Relaxed structures: NaIn2BiI6

In NaIn2BiI6, every Na atom was replaced by Li, Rb or Ag. Each began in the structure of NaIn2BiI6, and the atoms and the lattice relaxed within its symmetry.

NaIn2BiI6 (R3), relaxed in vdW-DF3-opt2 (Quantum ESPRESSO):
{"group": "R3", "cell": {"a": 8.484, "c": 20.47}, "sites": [["Bi", "3a", 0, 0, 0.5052], ["I", "9b", 0.0005, 0.3996, 0.7568], ["I", "9b", 0.0256, 0.6272, 0.2639], ["In", "3a", 0, 0, 0.2066], ["In", "3a", 0, 0, 0.7189], ["Na", "3a", 0, 0, 0.9957]]}

NaIn2BiI6 (R3), relaxed in AM05 (SIESTA):
{"group": "R3", "cell": {"a": 8.486, "c": 20.459}, "sites": [["Bi", "3a", 0, 0, 0.5054], ["I", "9b", 0.0022, 0.401, 0.7568], ["I", "9b", 0.0215, 0.7287, 0.6012], ["In", "3a", 0, 0, 0.2006], ["In", "3a", 0, 0, 0.7194], ["Na", "3a", 0, 0, 0.9891]]}

LiIn2BiI6 (R3), relaxed in PBEsol (our DFT code):
{"group": "R3", "cell": {"a": 7.769, "c": 24.549}, "sites": [["Bi", "3a", 0, 0, 0.4699], ["I", "9b", 0.0066, 0.6247, 0.728], ["I", "9b", 0.007, 0.3607, 0.8742], ["In", "3a", 0, 0, 0.3013], ["In", "3a", 0, 0, 0.7968], ["Li", "3a", 0, 0, 0.1368]]}

LiIn2BiI6 (R3), relaxed in r2SCAN (our DFT code):
{"group": "R3", "cell": {"a": 7.945, "c": 25.02}, "sites": [["Bi", "3a", 0, 0, 0.5298], ["I", "9b", 0.0259, 0.3354, 0.4598], ["I", "9b", 0.0466, 0.7115, 0.6044], ["In", "3a", 0, 0, 0.2029], ["In", "3a", 0, 0, 0.6989], ["Li", "3a", 0, 0, 0.8646]]}

LiIn2BiI6 (R3), relaxed in vdW-DF3-opt2 (Quantum ESPRESSO):
{"group": "R3", "cell": {"a": 7.845, "c": 24.296}, "sites": [["Bi", "3a", 0, 0, 0.5297], ["I", "9b", 0.0014, 0.3487, 0.1234], ["I", "9b", 0.0572, 0.7119, 0.6063], ["In", "3a", 0, 0, 0.2074], ["In", "3a", 0, 0, 0.6998], ["Li", "3a", 0, 0, 0.8625]]}

LiIn2BiI6 (R3), relaxed in HISS (our DFT code):
{"group": "R3", "cell": {"a": 7.934, "c": 25.37}, "sites": [["Bi", "3a", 0, 0, 0.4701], ["I", "9b", 0.0042, 0.3651, 0.8716], ["I", "9b", 0.0483, 0.7134, 0.0641], ["In", "3a", 0, 0, 0.301], ["In", "3a", 0, 0, 0.798], ["Li", "3a", 0, 0, 0.1355]]}

RbIn2BiI6 (R3), relaxed in vdW-DF3-opt2 (Quantum ESPRESSO):
{"group": "R3", "cell": {"a": 8.558, "c": 22.349}, "sites": [["Bi", "3a", 0, 0, 0.4888], ["I", "9b", 0.015, 0.3037, 0.5676], ["I", "9b", 0.0241, 0.7242, 0.4031], ["In", "3a", 0, 0, 0.2954], ["In", "3a", 0, 0, 0.8135], ["Rb", "3a", 0, 0, 0.0016]]}

AgIn2BiI6 (R3), unstable to distortion according to a learned potential, relaxed in PBEsol (our DFT code):
{"group": "R3", "cell": {"a": 8.154, "c": 20.586}, "sites": [["Ag", "3a", 0, 0, 0.004], ["Bi", "3a", 0, 0, 0.5071], ["I", "9b", 0.0028, 0.6002, 0.2636], ["I", "9b", 0.0106, 0.4139, 0.7566], ["In", "3a", 0, 0, 0.206], ["In", "3a", 0, 0, 0.7107]]}

AgIn2BiI6 (R3), unstable to distortion according to a learned potential, relaxed in r2SCAN (our DFT code):
{"group": "R3", "cell": {"a": 8.339, "c": 20.876}, "sites": [["Ag", "3a", 0, 0, 0.9967], ["Bi", "3a", 0, 0, 0.4936], ["I", "9b", 0.0772, 0.7384, 0.0711], ["I", "9b", 0.0838, 0.3415, 0.5757], ["In", "3a", 0, 0, 0.2883], ["In", "3a", 0, 0, 0.7924]]}

AgIn2BiI6 (R3), unstable to distortion according to a learned potential, relaxed in vdW-DF3-opt2 (Quantum ESPRESSO):
{"group": "R3", "cell": {"a": 8.304, "c": 20.398}, "sites": [["Ag", "3a", 0, 0, 0.0015], ["Bi", "3a", 0, 0, 0.5055], ["I", "9b", 0.0043, 0.6004, 0.2623], ["I", "9b", 0.0088, 0.4133, 0.7553], ["In", "3a", 0, 0, 0.2111], ["In", "3a", 0, 0, 0.7176]]}

AgIn2BiI6 (R3), unstable to distortion according to a learned potential, relaxed in HISS (our DFT code):
{"group": "R3", "cell": {"a": 8.333, "c": 20.911}, "sites": [["Ag", "3a", 0, 0, 0.9986], ["Bi", "3a", 0, 0, 0.5054], ["I", "9b", 0.006, 0.4178, 0.7586], ["I", "9b", 0.011, 0.5993, 0.2626], ["In", "3a", 0, 0, 0.2083], ["In", "3a", 0, 0, 0.7125]]}

AgIn2BiI6 (R3), unstable to distortion according to a learned potential, relaxed in AM05 (SIESTA):
{"group": "R3", "cell": {"a": 8.242, "c": 20.47}, "sites": [["Ag", "3a", 0, 0, 0.0007], ["Bi", "3a", 0, 0, 0.4948], ["I", "9b", 0.0706, 0.7269, 0.0682], ["I", "9b", 0.0846, 0.3467, 0.578], ["In", "3a", 0, 0, 0.2844], ["In", "3a", 0, 0, 0.793]]}
